Trigonal NaLiAuF6 from first principles

NaLiAuF6 was modelled from NaLiCuF6 (P312) by replacing Cu by Au.

Structure relaxed by r2SCAN in our DFT code. Relaxed separately: the hybrid HSE06 (our DFT code), PBEsol (our DFT code) and the machine-learned potential SevenNet-0.

Computing times, on virtual CPUs of a shared AMD EPYC server
Method | k-points | One run
r2SCAN (our DFT code) | 7×7×6 | 37 s on 1 CPU
PBEsol (our DFT code) | 7×7×6 | 26 s on 1 CPU
r2SCAN+D3(BJ)-ATM (our DFT code) | 7×7×6 | 25 s on 1 CPU
OFR2 (VASP) | 7×7×6 | not given
HSE06 (our DFT code) | 7×7×6 | 63 s on 4 CPUs
SevenNet-0 | n/a | under 1 s on 1 CPU
One run is the wall time to compute the 9-atom cell from scratch, at fixed geometry with those k-points, plus any analysis of its bands, orbitals and charges, which differs between methods.

A machine-learned potential finds that this structure, once disturbed, distorts and gains at least 13 meV per atom. HSE06 tends to make a metal's bands too wide and its moments too large, so a GGA is often nearer to measurement. The density of states is a broadened average over interpolated bands, and can be 20% or more from the value at the Fermi level itself.

Property | Method and value
Formation energy (eV/atom) | r2SCAN gives −1.951, HSE06 gives −1.744, PBEsol gives −1.799, SevenNet-0 gives −1.868
Volume per atom (Å³) | r2SCAN gives 12.88, HSE06 gives 13.36, PBEsol gives 13.25, SevenNet-0 gives 13.76
Bulk modulus (GPa) | SevenNet-0 gives 33
Density of states at E_F (states/eV per atom) | r2SCAN gives 1.07, HSE06 gives 0.96, PBEsol gives 1.09
Highest phonon at Γ (cm⁻¹) | r2SCAN gives 524, PBEsol gives 514, SevenNet-0 gives 530

It has no band gap in r2SCAN, and the states at the Fermi level are mainly F p and Au d. It has none in HSE06 either.

At 0 K, r2SCAN finds it unstable, with imaginary vibration at the zone centre (down to 364i cm⁻¹), though local-orbital PBEsol in the program SIESTA finds no imaginary vibration at the zone centre.

The crystal is trigonal (P312). Its primitive cell in fractional coordinates:
a, b, c = 5.252, 5.252, 4.855 Å; α, β, γ = 90°, 90°, 120°
Li 0.3333 0.6667 0.5
F 0.3553 0.0018 0.7235
F 0.9982 0.3535 0.7235
F 0.6465 0.6447 0.7235
F 0.9982 0.6447 0.2765
F 0.6465 0.0018 0.2765
F 0.3553 0.3535 0.2765
Na 0 0 0
Au 0.6667 0.3333 0.5